Relaxed structures: KMgSb

In KMgSb, every K atom was replaced by Na or Cs. Each began in the structure of KMgSb, and the atoms and the lattice relaxed within its symmetry.

KMgSb (P4/nmm), relaxed in LDA (GPAW):
{"group": "P4/nmm", "origin": 2, "cell": {"a": 4.71, "c": 8.018}, "sites": [["K", "2c", 0.25, 0.25, 0.6481], ["Mg", "2a", 0.25, 0.75, 0], ["Sb", "2c", 0.25, 0.25, 0.2051]]}

KMgSb (P4/nmm), relaxed in mBEEF (VASP):
{"group": "P4/nmm", "origin": 2, "cell": {"a": 4.813, "c": 8.297}, "sites": [["K", "2c", 0.25, 0.25, 0.6486], ["Mg", "2a", 0.25, 0.75, 0], ["Sb", "2c", 0.25, 0.25, 0.1984]]}

NaMgSb (P4/nmm), relaxed in PBEsol (Quantum ESPRESSO):
{"group": "P4/nmm", "origin": 2, "cell": {"a": 4.61, "c": 7.601}, "sites": [["Mg", "2a", 0.25, 0.75, 0], ["Na", "2c", 0.25, 0.25, 0.6427], ["Sb", "2c", 0.25, 0.25, 0.2275]]}

NaMgSb (P4/nmm), relaxed in mBEEF (VASP):
{"group": "P4/nmm", "origin": 2, "cell": {"a": 4.623, "c": 7.569}, "sites": [["Mg", "2a", 0.25, 0.75, 0], ["Na", "2c", 0.25, 0.25, 0.6407], ["Sb", "2c", 0.25, 0.25, 0.2269]]}

CsMgSb (P4/nmm), relaxed in PBEsol (Quantum ESPRESSO):
{"group": "P4/nmm", "origin": 2, "cell": {"a": 4.891, "c": 8.805}, "sites": [["Cs", "2c", 0.25, 0.25, 0.6461], ["Mg", "2a", 0.25, 0.75, 0], ["Sb", "2c", 0.25, 0.25, 0.1822]]}

CsMgSb (P4/nmm), relaxed in LDA (GPAW):
{"group": "P4/nmm", "origin": 2, "cell": {"a": 4.828, "c": 8.656}, "sites": [["Cs", "2c", 0.25, 0.25, 0.6422], ["Mg", "2a", 0.25, 0.75, 0], ["Sb", "2c", 0.25, 0.25, 0.1833]]}

CsMgSb (P4/nmm), relaxed in mBEEF (VASP):
{"group": "P4/nmm", "origin": 2, "cell": {"a": 4.943, "c": 9.178}, "sites": [["Cs", "2c", 0.25, 0.25, 0.65], ["Mg", "2a", 0.25, 0.75, 0], ["Sb", "2c", 0.25, 0.25, 0.1731]]}
